Relaxed structures: GaAl6

One point defect at a time was put into GaAl6: Ga-on-Al antisite (next to 10 Al and 2 Ga); Al vacancy (next to 12 Al); Ga vacancy. The perfect cell has 35 atoms. Its lattice was held, and the atoms relaxed.

GaAl6 (C2/m), relaxed in PBEsol (VASP):
{"group": "C2/m", "cell": {"a": 9.415, "b": 2.856, "c": 8.536, "beta": 95.51}, "sites": [["Al", "4i", 0.0708, 0, 0.2876], ["Al", "4i", 0.1432, 0.5, 0.5717], ["Al", "4i", 0.2157, 0, 0.8563], ["Ga", "2b", 0, 0.5, 0]]}

A neutral Ga-on-Al antisite (next to 10 Al and 2 Ga) in GaAl6 (C2/m), 35-atom cell, relaxed in PBEsol (VASP):
35
Lattice="-0.8379 0 8.4949 4.7075 -7.1401 0.01 4.7075 7.1401 0.01" pbc="T T T"
Ga 4.706 -5.703 0.027
Ga 4.706 -2.849 0.011
Ga 4.706 2.849 0.011
Ga 4.706 5.703 0.027
Al 7.263 -2.861 1.233
Al 2.553 -1.427 1.232
Al 7.266 0 1.229
Al 2.553 1.427 1.232
Al 7.263 2.861 1.233
Al 5.135 -1.426 2.449
Al 5.135 1.426 2.449
Al 5.134 -4.279 2.46
Al 0.422 0 2.453
Al 5.134 4.279 2.46
Al 3.005 -2.854 3.646
Al 7.708 -1.436 3.642
Al 3.002 0 3.648
Al 7.708 1.436 3.642
Al 3.005 2.854 3.646
Al 5.583 -2.85 4.872
Al 0.875 -1.435 4.856
Al 5.571 0 4.861
Al 0.875 1.435 4.856
Al 5.583 2.85 4.872
Ga 8.15 0 6.041
Al 3.448 -4.276 6.064
Al 3.444 -1.426 6.063
Al 3.444 1.426 6.063
Al 3.448 4.276 6.064
Al 1.309 -2.853 7.279
Al 6.023 -1.429 7.29
Al 1.303 0 7.284
Al 6.023 1.429 7.29
Al 1.309 2.853 7.279
Ga 3.862 0 8.502

A neutral Al vacancy (next to 12 Al) in GaAl6 (C2/m), 35-atom cell, relaxed in PBEsol (VASP):
34
Lattice="-0.8379 0 8.4949 4.7075 -7.1401 0.01 4.7075 7.1401 0.01" pbc="T T T"
Ga 4.716 -5.706 0.014
Ga 4.71 -2.841 0.036
Ga 4.7 0 0.01
Ga 4.71 2.841 0.036
Ga 4.716 5.706 0.014
Al 7.254 -2.843 1.218
Al 2.552 -1.434 1.229
Al 7.261 0 1.234
Al 2.552 1.434 1.229
Al 7.254 2.843 1.218
Al 5.115 -4.287 2.451
Al 5.138 -1.405 2.508
Al 0.438 0 2.452
Al 5.138 1.405 2.508
Al 5.115 4.287 2.451
Al 2.994 -2.863 3.642
Al 2.994 2.863 3.642
Al 7.675 -1.405 3.665
Al 3.03 0 3.661
Al 7.675 1.405 3.665
Al 5.577 -2.814 4.871
Al 0.868 -1.448 4.86
Al 0.868 1.448 4.86
Al 5.577 2.814 4.871
Al 3.486 -1.4 6.039
Al 8.107 0 6.044
Al 3.486 1.4 6.039
Al 3.454 -4.281 6.065
Al 3.454 4.281 6.065
Al 6.019 -1.408 7.24
Al 6.019 1.408 7.24
Al 1.337 -2.852 7.28
Al 1.293 0 7.266
Al 1.337 2.852 7.28

A neutral Ga vacancy in GaAl6 (C2/m), 35-atom cell, relaxed in PBEsol (VASP):
{"group": "C2/m", "cell": {"a": 9.415, "b": 14.28, "c": 8.536, "beta": 95.51}, "sites": [["Al", "4i", 0.0679, 0, 0.2857], ["Al", "4i", 0.1438, 0.5, 0.5718], ["Al", "4i", 0.2208, 0, 0.8597], ["Al", "8j", 0.0707, 0.4016, 0.2831], ["Al", "8j", 0.0726, 0.2004, 0.2872], ["Al", "8j", 0.1423, 0.1004, 0.5717], ["Al", "8j", 0.1423, 0.3008, 0.57], ["Al", "8j", 0.2128, 0.4021, 0.8577], ["Al", "8j", 0.2135, 0.2009, 0.8564], ["Ga", "4g", 0, 0.104, 0], ["Ga", "4g", 0, 0.3117, 0]]}
